Relaxed structures from a DFT study of Si on N's site in GaN (P63mc)

They can include metastable forms and reference structures, such as a clean host or a free molecule. Learned potentials proposed many of the starting structures, and made any amorphous part.

A periodic cell (Ga36N35Si, charge -1), relaxed in r2SCAN:
72
Lattice="9.5516 0 0 4.7758 8.2719 0 0 0 10.3689" pbc="T T T"
Ga 3.178 1.829 0.002
Ga 6.388 1.83 0.003
Ga 4.783 4.602 0.022
Ga 7.985 4.595 0.004
Ga 11.132 4.596 0.002
Ga 6.378 7.379 0.005
Ga 9.557 7.357 0.004
Ga 12.738 7.378 0.004
N 3.252 1.835 1.949
N 6.299 1.837 1.95
Si 9.549 1.83 1.92
N 11.173 4.653 1.95
N 4.779 4.598 1.964
N 7.935 4.65 1.951
N 6.406 7.3 1.951
N 12.699 7.294 1.95
N 9.552 7.352 1.959
Ga 4.776 0.912 2.594
Ga 3.177 3.672 2.575
Ga 6.381 3.671 2.578
Ga 4.778 6.449 2.578
Ga 7.965 6.434 2.593
Ga 11.138 6.435 2.595
Ga 1.755 0.831 2.688
Ga 7.796 0.826 2.685
Ga 9.556 3.854 2.686
N 4.782 0.918 4.547
N 3.191 3.682 4.537
N 6.372 3.682 4.539
N 4.781 6.436 4.539
N 7.97 6.44 4.547
N 11.145 6.44 4.548
N 1.653 0.891 4.645
N 7.912 0.893 4.643
N 9.557 3.743 4.644
Ga 9.558 1.842 5.114
Ga 3.218 1.857 5.204
Ga 6.346 1.856 5.204
Ga 4.781 4.6 5.181
Ga 7.94 4.617 5.204
Ga 11.175 4.617 5.205
Ga 6.375 7.326 5.204
Ga 12.739 7.327 5.204
Ga 9.557 7.357 5.193
N 9.551 1.837 7.099
N 3.21 1.856 7.138
N 6.342 1.856 7.137
N 4.776 4.595 7.143
N 7.932 4.609 7.137
N 11.171 4.607 7.138
N 6.366 7.321 7.137
N 12.738 7.321 7.138
N 9.552 7.353 7.144
Ga 1.613 0.907 7.694
Ga 7.939 0.907 7.696
Ga 9.551 3.699 7.694
Ga 4.776 0.919 7.798
Ga 3.189 3.679 7.801
Ga 6.364 3.679 7.8
Ga 4.776 6.429 7.8
Ga 7.96 6.434 7.8
Ga 11.144 6.433 7.799
N 1.651 0.894 9.611
N 7.916 0.897 9.614
N 9.558 3.743 9.611
N 4.783 0.92 9.736
N 3.189 3.681 9.748
N 6.376 3.68 9.747
N 4.782 6.442 9.747
N 7.968 6.44 9.736
N 11.148 6.441 9.736
Ga 9.561 1.847 10.103

A periodic cell (Ga36N35Si, charge +1, atomic moments summing to 1.4 μB), relaxed in r2SCAN:
72
Lattice="9.5516 0 0 4.7758 8.2719 0 0 0 10.3689" pbc="T T T"
Ga 4.781 4.599 0.008
N 3.221 1.849 1.936
N 6.329 1.853 1.94
Si 9.548 1.857 1.859
N 6.386 7.318 1.941
N 4.771 4.602 1.957
N 7.939 4.631 1.951
N 11.149 4.621 1.955
N 12.721 7.334 1.951
N 9.552 7.357 1.957
Ga 4.778 0.911 2.595
Ga 3.184 3.689 2.593
Ga 6.362 3.693 2.594
Ga 4.777 6.433 2.592
Ga 7.969 6.434 2.596
Ga 11.132 6.438 2.601
Ga 1.836 0.776 2.708
Ga 7.724 0.804 2.743
Ga 9.53 3.912 2.763
N 4.779 0.924 4.537
N 3.186 3.689 4.538
N 6.37 3.688 4.542
N 4.778 6.438 4.537
N 7.966 6.446 4.541
N 11.145 6.445 4.544
N 1.623 0.909 4.604
N 7.926 0.907 4.636
N 9.552 3.741 4.664
Ga 3.218 1.871 5.202
Ga 6.336 1.871 5.214
Ga 9.552 1.855 5.167
Ga 4.778 4.603 5.192
Ga 7.926 4.628 5.226
Ga 11.18 4.626 5.223
Ga 6.367 7.322 5.203
Ga 12.742 7.321 5.214
Ga 9.555 7.361 5.199
N 9.555 1.832 7.128
N 3.209 1.854 7.126
N 6.347 1.855 7.139
N 4.776 4.595 7.144
N 6.369 7.32 7.127
N 12.737 7.324 7.14
N 9.554 7.352 7.145
N 7.937 4.607 7.152
N 11.166 4.607 7.151
Ga 1.632 0.894 7.68
Ga 7.931 0.9 7.696
Ga 9.551 3.703 7.706
Ga 4.778 0.917 7.789
Ga 3.191 3.68 7.795
Ga 6.361 3.682 7.8
Ga 4.778 6.426 7.793
Ga 7.964 6.435 7.796
Ga 11.143 6.435 7.801
N 1.677 0.874 9.602
N 7.925 0.892 9.63
N 4.792 0.917 9.734
N 3.188 3.678 9.746
N 6.376 3.68 9.748
N 9.56 3.708 9.651
N 4.783 6.439 9.744
N 7.975 6.429 9.74
N 11.148 6.433 9.746
Ga 9.593 1.796 9.998
Ga 3.193 1.832 10.335
Ga 6.386 1.836 10.341
Ga 6.384 7.358 10.346
Ga 7.978 4.591 10.36
Ga 11.139 4.592 10.358
Ga 9.559 7.355 10.367
Ga 12.739 7.363 10.351

A periodic cell (Ga36N35Si, charge +3), relaxed in r2SCAN:
72
Lattice="9.5516 0 0 4.7758 8.2719 0 0 0 10.3689" pbc="T T T"
Ga 6.385 7.323 0
Ga 9.566 7.336 0.009
Ga 7.933 4.595 0.114
Si 10.139 2.977 1.577
N 3.333 1.816 1.938
N 6.407 1.864 1.946
N 11.187 4.429 1.912
N 4.717 4.643 1.919
N 12.707 7.322 1.948
N 6.319 7.438 1.938
N 7.722 4.779 2.038
N 9.561 7.314 1.953
Ga 1.651 0.986 2.493
Ga 4.838 0.862 2.603
Ga 3.262 3.633 2.608
Ga 6.223 3.712 2.586
Ga 11.091 6.332 2.581
Ga 4.78 6.453 2.588
Ga 7.9 6.564 2.622
Ga 7.79 0.81 2.672
Ga 8.841 3.728 3.151
N 4.814 0.901 4.537
N 1.588 0.96 4.495
N 3.202 3.667 4.537
N 6.373 3.678 4.543
N 4.787 6.427 4.528
N 11.138 6.404 4.518
N 7.975 0.91 4.573
N 7.952 6.491 4.565
N 9.466 3.72 4.949
Ga 3.223 1.828 5.141
Ga 9.572 1.769 5.227
Ga 6.354 1.855 5.202
Ga 4.769 4.603 5.199
Ga 11.208 4.608 5.177
Ga 12.738 7.298 5.161
Ga 6.348 7.385 5.155
Ga 9.566 7.351 5.201
Ga 7.783 4.749 5.335
N 3.231 1.818 7.08
N 6.368 1.843 7.131
N 4.789 4.577 7.139
N 6.379 7.309 7.1
N 9.561 7.324 7.146
N 12.734 7.298 7.098
N 7.9 4.621 7.245
N 11.186 4.579 7.152
N 9.567 1.782 7.301
Ga 9.534 3.7 7.273
Ga 1.731 0.836 7.697
Ga 7.865 0.826 7.713
Ga 4.797 0.893 7.77
Ga 3.219 3.633 7.751
Ga 6.343 3.654 7.839
Ga 4.786 6.413 7.766
Ga 11.145 6.416 7.773
Ga 7.968 6.451 7.839
N 1.712 0.847 9.642
Ga 9.596 1.714 9.624
N 4.828 0.885 9.717
N 7.936 0.852 9.678
N 3.235 3.629 9.69
N 4.795 6.423 9.715
N 11.155 6.414 9.723
N 6.399 3.654 9.771
N 7.991 6.393 9.773
N 9.598 3.489 10.31
Ga 4.797 4.589 10.348
Ga 11.273 4.617 10.272
Ga 3.256 1.805 10.354
Ga 6.396 1.819 10.36
Ga 12.761 7.319 10.36

A periodic cell (Ga36N35Si, atomic moments summing to 0.7 μB), relaxed in r2SCAN:
72
Lattice="9.5516 0 0 4.7758 8.2719 0 0 0 10.3689" pbc="T T T"
Ga 4.785 4.604 0.013
Ga 9.565 7.364 0.001
N 6.346 1.846 1.949
Si 9.57 1.857 1.884
N 7.921 4.668 1.944
N 6.406 7.285 1.943
N 12.726 7.324 1.948
N 3.214 1.832 1.952
N 4.767 4.59 1.958
N 11.155 4.638 1.952
N 9.565 7.365 1.957
Ga 4.778 0.92 2.595
Ga 3.172 3.676 2.586
Ga 6.374 3.694 2.584
Ga 4.788 6.431 2.583
Ga 7.978 6.447 2.595
Ga 11.142 6.439 2.595
Ga 1.752 0.769 2.708
Ga 7.766 0.798 2.743
Ga 9.51 3.893 2.704
N 4.793 0.929 4.54
N 3.192 3.687 4.537
N 6.377 3.692 4.537
N 4.789 6.439 4.537
N 7.98 6.452 4.545
N 11.156 6.453 4.542
N 1.651 0.899 4.638
N 7.934 0.908 4.646
N 9.56 3.749 4.64
Ga 9.574 1.859 5.143
Ga 3.225 1.864 5.204
Ga 6.35 1.874 5.211
Ga 4.783 4.603 5.187
Ga 7.94 4.63 5.209
Ga 11.181 4.628 5.205
Ga 6.381 7.326 5.21
Ga 12.753 7.326 5.213
Ga 9.566 7.367 5.197
N 9.563 1.848 7.112
N 3.217 1.86 7.134
N 6.354 1.862 7.139
N 4.78 4.6 7.143
N 7.937 4.617 7.136
N 11.177 4.619 7.135
N 6.372 7.327 7.137
N 12.746 7.333 7.14
N 9.561 7.362 7.145
Ga 1.627 0.909 7.692
Ga 7.948 0.915 7.696
Ga 9.558 3.718 7.691
Ga 4.784 0.927 7.798
Ga 3.193 3.685 7.795
Ga 6.368 3.688 7.798
Ga 4.783 6.432 7.799
Ga 7.968 6.442 7.796
Ga 11.15 6.442 7.799
N 1.662 0.896 9.611
N 7.934 0.909 9.623
N 9.564 3.757 9.61
N 4.794 0.931 9.741
N 3.19 3.684 9.746
N 6.381 3.688 9.746
N 4.79 6.445 9.747
N 7.979 6.449 9.733
N 11.159 6.451 9.741
Ga 9.582 1.862 10.052
Ga 3.184 1.835 10.357
Ga 6.398 1.842 10.353
Ga 7.986 4.607 10.361
Ga 11.138 4.605 10.36
Ga 6.387 7.376 10.361
Ga 12.751 7.384 10.355

A periodic cell (Ga36N35Si, charge +2, atomic moments summing to 2 μB), relaxed in r2SCAN:
72
Lattice="9.5516 0 0 4.7758 8.2719 0 0 0 10.3689" pbc="T T T"
Ga 4.781 4.599 0.008
Ga 9.557 7.356 0
Si 9.556 1.843 1.827
N 3.22 1.847 1.946
N 6.335 1.848 1.946
N 7.941 4.622 1.948
N 11.17 4.621 1.944
N 12.728 7.319 1.947
N 4.779 4.597 1.957
N 6.381 7.323 1.95
N 9.553 7.352 1.958
Ga 4.779 0.904 2.605
Ga 3.2 3.686 2.602
Ga 6.36 3.687 2.604
Ga 4.781 6.421 2.604
Ga 7.967 6.439 2.601
Ga 11.135 6.441 2.604
Ga 1.846 0.773 2.732
Ga 7.716 0.777 2.728
Ga 9.552 3.977 2.731
N 4.781 0.919 4.543
N 3.191 3.682 4.543
N 6.37 3.682 4.545
N 4.782 6.434 4.545
N 7.968 6.44 4.543
N 11.146 6.439 4.543
N 1.623 0.906 4.618
N 7.939 0.907 4.617
N 9.556 3.712 4.617
Ga 9.556 1.842 5.186
Ga 3.223 1.866 5.212
Ga 6.34 1.866 5.212
Ga 4.78 4.599 5.197
Ga 7.926 4.618 5.213
Ga 11.187 4.617 5.213
Ga 6.369 7.314 5.212
Ga 12.745 7.315 5.212
Ga 9.556 7.357 5.202
N 3.204 1.85 7.14
N 6.347 1.852 7.141
N 4.776 4.594 7.146
N 7.937 4.608 7.142
N 11.165 4.606 7.142
N 6.368 7.325 7.141
N 12.738 7.326 7.14
N 9.552 7.352 7.146
N 9.552 1.838 7.16
Ga 1.637 0.891 7.692
Ga 7.915 0.891 7.693
Ga 9.55 3.729 7.692
Ga 4.777 0.914 7.792
Ga 3.193 3.68 7.794
Ga 6.359 3.682 7.795
Ga 4.777 6.423 7.795
Ga 7.965 6.437 7.795
Ga 11.139 6.437 7.792
N 1.644 0.894 9.659
N 4.782 0.919 9.739
N 7.922 0.897 9.659
N 3.188 3.679 9.744
N 6.375 3.68 9.745
N 9.556 3.737 9.659
N 4.782 6.439 9.745
N 7.968 6.439 9.741
N 11.147 6.441 9.739
Ga 9.559 1.844 9.857
Ga 11.155 4.607 10.35
Ga 3.198 1.842 10.35
Ga 6.366 1.843 10.35
Ga 7.96 4.605 10.357
Ga 6.375 7.349 10.358
Ga 12.739 7.35 10.352

A periodic cell (Ga36N35Si, charge +5), relaxed in r2SCAN:
72
Lattice="9.5516 0 0 4.7758 8.2719 0 0 0 10.3689" pbc="T T T"
Ga 4.799 4.608 0.006
Si 8.191 1.048 1.594
N 3.132 1.883 1.902
N 11.159 4.527 1.902
N 7.982 4.587 1.934
N 6.372 7.375 1.936
N 9.554 7.353 1.915
N 6.566 1.746 2.033
N 4.8 4.609 1.953
N 12.755 7.569 2.036
Ga 4.64 0.909 2.476
Ga 11.069 6.32 2.478
Ga 1.616 0.89 2.606
Ga 3.226 3.7 2.591
Ga 6.406 3.696 2.611
Ga 9.54 3.72 2.608
Ga 7.962 6.434 2.588
Ga 4.811 6.456 2.612
Ga 6.86 0.286 3.565
N 4.95 0.915 4.449
N 11.227 6.589 4.45
N 1.64 0.947 4.528
N 3.246 3.713 4.518
N 6.412 3.729 4.54
N 9.6 3.707 4.529
N 4.843 6.445 4.541
N 8.012 6.464 4.519
N 7.964 0.921 4.951
Ga 3.242 1.886 5.142
Ga 11.214 4.623 5.143
Ga 9.633 1.887 5.177
Ga 4.83 4.627 5.192
Ga 7.992 4.644 5.173
Ga 6.425 7.359 5.17
Ga 9.553 7.355 5.215
Ga 6.342 2.038 5.361
Ga 12.895 7.231 5.36
N 3.256 1.858 7.073
N 4.824 4.621 7.132
N 7.982 4.629 7.108
N 11.2 4.646 7.074
N 6.408 7.353 7.105
N 9.597 7.378 7.136
N 9.623 1.878 7.216
Ga 7.981 0.93 7.344
N 6.366 1.899 7.269
N 12.788 7.318 7.268
Ga 1.712 0.892 7.683
Ga 3.235 3.704 7.729
Ga 9.591 3.791 7.684
Ga 4.785 0.924 7.796
Ga 6.406 3.758 7.817
Ga 4.867 6.423 7.817
Ga 11.152 6.437 7.797
Ga 7.994 6.453 7.766
N 1.679 0.902 9.654
N 4.795 0.928 9.749
Ga 9.672 1.907 9.73
N 3.224 3.699 9.685
N 9.582 3.759 9.657
N 7.985 6.448 9.714
N 6.404 3.718 9.762
N 4.83 6.443 9.762
N 11.16 6.444 9.751
N 8.069 0.981 10.185
Ga 6.322 1.904 10.249
Ga 12.769 7.279 10.248
Ga 3.198 1.884 10.311
Ga 11.191 4.584 10.312
Ga 9.556 7.356 10.331
Ga 7.994 4.63 10.358
Ga 6.415 7.365 10.359

A periodic cell (Ga36N35Si, charge +4, atomic moments summing to 0.7 μB), relaxed in r2SCAN:
72
Lattice="9.5516 0 0 4.7758 8.2719 0 0 0 10.3689" pbc="T T T"
Ga 9.556 7.355 0.006
Ga 7.94 4.599 0.073
Si 10.211 2.924 1.387
N 3.267 1.842 1.942
N 6.395 1.868 1.95
N 11.105 4.418 1.933
N 4.741 4.623 1.942
N 12.712 7.324 1.946
N 6.318 7.417 1.941
N 7.812 4.724 2.014
N 9.546 7.332 1.951
Ga 1.693 0.918 2.591
Ga 4.816 0.885 2.603
Ga 3.255 3.658 2.644
Ga 6.283 3.704 2.624
Ga 4.774 6.439 2.602
Ga 11.097 6.399 2.592
Ga 7.905 6.545 2.623
Ga 7.764 0.804 2.683
Ga 9.146 3.944 3.055
N 1.581 0.948 4.532
N 4.796 0.906 4.532
N 4.782 6.429 4.534
N 11.134 6.405 4.524
N 7.968 0.919 4.573
N 3.192 3.678 4.559
N 6.361 3.685 4.563
N 7.956 6.456 4.562
N 9.505 3.71 4.846
Ga 3.22 1.84 5.159
Ga 9.555 1.791 5.232
Ga 6.341 1.861 5.196
Ga 4.774 4.607 5.209
Ga 11.21 4.617 5.226
Ga 12.741 7.306 5.162
Ga 6.352 7.354 5.171
Ga 9.553 7.353 5.199
Ga 7.825 4.686 5.316
N 3.225 1.831 7.093
N 6.353 1.847 7.125
N 4.791 4.583 7.148
N 6.38 7.302 7.109
N 9.554 7.334 7.144
N 12.734 7.297 7.095
N 7.928 4.602 7.239
N 11.178 4.584 7.189
N 9.56 1.788 7.301
Ga 9.552 3.703 7.455
Ga 1.738 0.829 7.685
Ga 7.836 0.821 7.693
Ga 4.789 0.9 7.773
Ga 3.231 3.642 7.765
Ga 6.345 3.656 7.83
Ga 4.782 6.413 7.772
Ga 7.971 6.443 7.826
Ga 11.139 6.439 7.77
Ga 9.57 1.677 9.535
N 1.7 0.853 9.65
N 4.814 0.903 9.724
N 7.912 0.859 9.665
N 3.239 3.65 9.715
N 4.792 6.429 9.724
N 11.151 6.452 9.723
N 6.406 3.661 9.767
N 7.992 6.399 9.766
N 9.627 3.504 10.176
Ga 11.289 4.671 10.234
Ga 3.246 1.817 10.345
Ga 6.386 1.831 10.363
Ga 4.814 4.597 10.368
Ga 6.383 7.324 10.364
Ga 12.764 7.337 10.359

A periodic cell (Ga36N35Si, charge +4, atomic moments summing to 0.6 μB), relaxed in r2SCAN:
72
Lattice="9.5516 0 0 4.7758 8.2719 0 0 0 10.3689" pbc="T T T"
Ga 4.753 4.63 0.025
Ga 6.389 7.34 -0.001
Ga 9.569 7.369 0.037
Ga 6.352 1.903 0.076
Ga 7.917 4.62 0.08
Ga 11.17 4.589 0.102
Ga 12.774 7.369 0.112
Si 9.197 2.075 1.094
N 3.15 1.89 1.941
N 6.327 7.379 1.942
N 6.28 1.901 2.03
N 4.721 4.64 1.964
N 11.105 4.629 2.045
N 7.869 4.684 2.023
N 9.524 7.388 1.977
N 12.704 7.386 2.059
Ga 1.607 0.92 2.525
Ga 4.695 0.93 2.623
Ga 3.166 3.716 2.629
Ga 6.286 3.749 2.646
Ga 4.76 6.449 2.627
Ga 7.922 6.526 2.622
Ga 11.089 6.476 2.653
Ga 7.674 0.853 2.789
Ga 9.464 3.972 2.769
N 1.57 0.951 4.503
N 4.754 0.935 4.558
N 3.174 3.714 4.565
N 6.329 3.725 4.58
N 4.764 6.449 4.562
N 7.957 6.478 4.56
N 11.114 6.47 4.589
N 7.923 0.949 4.689
N 9.52 3.727 4.668
Ga 3.189 1.886 5.148
Ga 9.572 1.857 5.101
Ga 6.35 7.355 5.147
Ga 6.267 1.922 5.198
Ga 4.749 4.631 5.235
Ga 7.868 4.673 5.201
Ga 11.184 4.653 5.197
Ga 12.729 7.3 5.19
Ga 9.533 7.387 5.233
N 3.258 1.881 7.091
N 6.381 7.285 7.089
N 9.591 1.829 7.234
N 6.34 1.896 7.162
N 4.762 4.616 7.18
N 7.915 4.617 7.168
N 11.168 4.63 7.174
N 12.736 7.326 7.167
N 9.559 7.367 7.184
Ga 7.876 0.893 7.338
Ga 9.542 3.783 7.407
Ga 1.852 0.782 7.625
Ga 4.797 0.925 7.819
Ga 3.194 3.686 7.815
Ga 6.333 3.714 7.839
Ga 4.787 6.437 7.817
Ga 7.98 6.44 7.82
Ga 11.135 6.457 7.859
Ga 9.697 1.747 9.211
N 1.755 0.839 9.576
N 4.845 0.934 9.759
N 3.168 3.689 9.754
N 6.364 3.705 9.774
N 8.003 6.408 9.758
N 11.175 6.443 9.805
N 4.776 6.476 9.758
N 9.552 3.419 10.222
N 8.192 1.089 10.257
Ga 3.221 1.858 10.36

A periodic cell (Ga36N35Si, charge +4, atomic moments summing to 0.6 μB), relaxed in r2SCAN:
72
Lattice="9.5516 0 0 4.7758 8.2719 0 0 0 10.3689" pbc="T T T"
Si 9.554 0.117 1.467
N 3.194 1.873 1.934
N 6.372 1.876 1.933
N 4.782 4.57 1.94
N 7.944 4.632 1.947
N 11.17 4.626 1.943
N 6.217 7.447 1.915
N 9.557 7.39 1.936
N 12.88 7.449 1.93
Ga 4.782 0.944 2.603
Ga 3.196 3.694 2.615
Ga 6.368 3.695 2.619
Ga 7.992 6.464 2.601
Ga 11.121 6.462 2.601
Ga 9.556 3.934 2.689
Ga 1.784 1.034 2.81
Ga 7.767 1.018 2.818
Ga 4.782 6.236 2.77
N 4.786 0.945 4.532
N 3.197 3.697 4.545
N 6.371 3.697 4.55
N 7.957 6.464 4.521
N 11.166 6.461 4.521
N 9.558 3.7 4.564
N 4.785 6.434 4.622
N 1.61 0.945 4.651
N 7.958 0.947 4.657
Ga 3.24 1.887 5.235
Ga 6.329 1.888 5.241
Ga 9.561 1.881 5.245
Ga 4.783 4.579 5.247
Ga 7.94 4.623 5.203
Ga 11.179 4.62 5.202
Ga 6.386 7.348 5.227
Ga 12.735 7.348 5.229
Ga 9.563 7.385 5.178
N 3.212 1.861 7.148
N 7.962 4.598 7.138
N 11.148 4.596 7.136
N 9.557 7.367 7.118
N 9.556 1.845 7.178
N 6.347 1.863 7.154
N 4.779 4.592 7.169
N 6.384 7.341 7.154
N 12.729 7.342 7.155
Ga 1.638 0.92 7.687
Ga 7.923 0.921 7.688
Ga 4.781 6.427 7.739
Ga 7.993 6.427 7.75
Ga 11.121 6.426 7.748
Ga 4.779 0.922 7.788
Ga 3.188 3.686 7.792
Ga 6.371 3.689 7.794
Ga 9.555 3.705 7.751
N 1.669 0.907 9.654
N 4.786 0.922 9.739
N 7.902 0.909 9.655
N 3.191 3.69 9.741
N 6.378 3.691 9.742
N 4.785 6.439 9.718
N 8.013 6.401 9.718
N 11.111 6.403 9.717
N 9.557 3.657 9.751
Ga 9.562 1.796 9.988
Ga 6.442 7.317 10.149
Ga 12.68 7.317 10.145
Ga 3.211 1.857 10.333
Ga 6.357 1.859 10.334
Ga 9.561 7.371 10.349
Ga 4.784 4.594 10.352
Ga 7.965 4.579 10.359
Ga 11.153 4.577 10.352

A periodic cell (Ga70N69Si, charge -1), relaxed in r2SCAN:
140
Lattice="9.5516 5.5146 -5.1844 3.1839 11.0292 5.1844 11.1435 -2.7573 5.1844" pbc="T T T"
Si 9.546 7.35 -3.251
N 7.887 4.5 -3.239
N 11.205 4.511 -3.239
Ga 6.321 3.618 -2.589
Ga 9.549 3.704 -2.604
Ga 7.761 6.32 -2.509
Ga 11.335 6.329 -2.508
N 1.65 0.89 -0.761
N 12.745 3.667 -0.654
N 15.917 3.671 -0.656
N 6.348 3.658 -0.634
N 9.547 3.685 -0.647
N 7.896 6.396 -0.552
N 11.207 6.398 -0.551
N 14.355 6.429 -0.635
N 12.734 9.19 -0.635
N 9.553 9.262 -0.552
N 11.154 11.974 -0.636
Ga 9.55 7.352 -0.079
Ga 3.174 1.822 0.005
Ga 6.367 1.825 0.003
Ga 9.547 1.845 -0.033
Ga 12.749 1.838 -0.024
Ga 4.76 4.587 0.009
Ga 7.944 4.566 0.027
Ga 11.151 4.567 0.019
Ga 14.329 4.589 -0.006
Ga 17.522 4.579 -0.004
Ga 15.944 7.348 0.003
Ga 6.335 7.354 0.026
Ga 12.768 7.356 0.023
Ga 7.939 10.13 0.019
Ga 11.162 10.136 0.022
Ga 14.327 10.11 -0.007
Ga 12.744 12.891 0.003
N 4.795 -0.928 1.943
N 9.548 1.849 1.91
N 12.753 1.85 1.917
N 14.281 4.599 1.942
N 17.392 4.581 1.945
N 9.55 7.354 1.911
N 19.061 7.449 1.945
N 14.328 10.111 1.945
N 17.495 10.138 1.934
N 9.53 12.826 1.942
N 15.935 12.84 1.934
N 3.301 1.829 1.954
N 6.416 1.838 1.952
N 15.898 1.827 1.953
N 4.774 4.595 1.96
N 7.952 4.586 1.971
N 11.127 4.581 1.964
N 1.642 4.703 1.953
N 6.355 7.353 1.971
N 12.746 7.36 1.968
N 15.928 7.352 1.952
N 7.937 10.105 1.963
N 11.155 10.117 1.968
N 12.738 12.876 1.952
Ga 11.149 0.951 2.509
Ga 4.849 0.908 2.594
Ga 7.992 0.913 2.585
Ga 14.312 0.912 2.592
Ga 3.168 3.668 2.589
Ga 6.362 3.672 2.596
Ga 9.54 3.669 2.596
Ga 12.714 3.674 2.595
Ga 15.845 3.667 2.595
Ga 4.768 6.433 2.595
Ga 7.966 6.438 2.566
Ga 11.135 6.434 2.559
Ga 14.335 6.432 2.58
Ga 17.534 6.418 2.58
Ga 6.355 9.187 2.596
Ga 9.547 9.185 2.559
Ga 12.741 9.195 2.589
Ga 15.924 9.192 2.574
Ga 19.082 9.247 2.58
Ga 7.945 11.933 2.595
Ga 11.145 11.957 2.58
Ga 14.33 11.952 2.574
Ga 17.521 11.955 2.574
Ga 15.957 14.661 2.58
Ga 20.7 6.653 2.675
N 9.497 -1.87 4.416
N 11.148 0.984 4.421
N 7.98 0.91 4.54
N 14.313 0.91 4.548
N 6.368 3.672 4.547
N 9.548 3.679 4.542
N 12.732 3.683 4.543
N 15.894 3.667 4.55
N 4.773 6.435 4.547
N 7.963 6.435 4.525
N 11.141 6.434 4.517
N 14.332 6.43 4.525
N 17.517 6.424 4.537
N 3.187 9.212 4.541
N 6.368 9.186 4.542
N 9.551 9.188 4.517
N 12.737 9.191 4.535
N 15.926 9.192 4.526
N 19.101 9.203 4.531
N 7.964 11.942 4.543
N 20.69 11.949 4.529
N 11.143 11.953 4.525
N 14.332 11.952 4.527
N 17.519 11.952 4.52
Ga 11.144 -0.916 4.914
Ga 12.736 7.344 5.147
Ga 11.136 10.115 5.146
Ga 9.575 1.835 5.183
Ga 12.717 1.839 5.188
Ga 7.96 4.601 5.17
Ga 11.139 4.602 5.172
Ga 14.316 4.602 5.188
Ga 15.923 7.345 5.151
Ga 6.373 7.351 5.17
Ga 9.554 7.354 5.157
Ga 4.784 10.132 5.184
Ga 7.962 10.103 5.172
Ga 14.331 10.112 5.154
Ga 17.518 10.121 5.161
Ga 20.691 10.115 5.179
Ga 19.104 12.868 5.181
Ga 22.279 12.885 5.181
N 11.144 4.618 7.128
N 14.35 4.639 7.137
N 12.738 7.339 7.091
N 15.927 7.346 7.095
N 9.558 7.357 7.113
N 11.132 10.121 7.091
N 14.332 10.113 7.103
N 17.529 10.121 7.101
Ga 12.713 9.179 7.687
Ga 15.949 9.181 7.695
Ga 12.761 3.746 7.779
Ga 11.148 6.449 7.763
Ga 14.338 6.466 7.769
Ga 9.566 9.188 7.763
